Relaxed structures: MgO

Hydrostatic pressure was applied to MgO. The atoms and the lattice relaxed at each pressure.

MgO (Fm-3m), relaxed in PBE+D3 (Quantum ESPRESSO):
{"group": "Fm-3m", "cell": {"a": 4.217}, "sites": [["Mg", "4a", 0, 0, 0], ["O", "4b", 0, 0, 0.5]]}

MgO (Fm-3m), at 3 GPa, relaxed in r2SCAN (VASP):
{"group": "Fm-3m", "cell": {"a": 4.172}, "sites": [["Mg", "4a", 0, 0, 0], ["O", "4b", 0, 0, 0.5]]}

MgO (Fm-3m), at 3 GPa, relaxed in PBE+D3 (Quantum ESPRESSO):
{"group": "Fm-3m", "cell": {"a": 4.191}, "sites": [["Mg", "4a", 0, 0, 0], ["O", "4b", 0, 0, 0.5]]}

MgO (Fm-3m), at 6 GPa, relaxed in PBE+D3 (Quantum ESPRESSO):
{"group": "Fm-3m", "cell": {"a": 4.168}, "sites": [["Mg", "4a", 0, 0, 0], ["O", "4b", 0, 0, 0.5]]}

MgO (Fm-3m), at 9 GPa, relaxed in r2SCAN (VASP):
{"group": "Fm-3m", "cell": {"a": 4.129}, "sites": [["Mg", "4a", 0, 0, 0], ["O", "4b", 0, 0, 0.5]]}

MgO (Fm-3m), at 9 GPa, relaxed in PBE+D3 (Quantum ESPRESSO):
{"group": "Fm-3m", "cell": {"a": 4.146}, "sites": [["Mg", "4a", 0, 0, 0], ["O", "4b", 0, 0, 0.5]]}
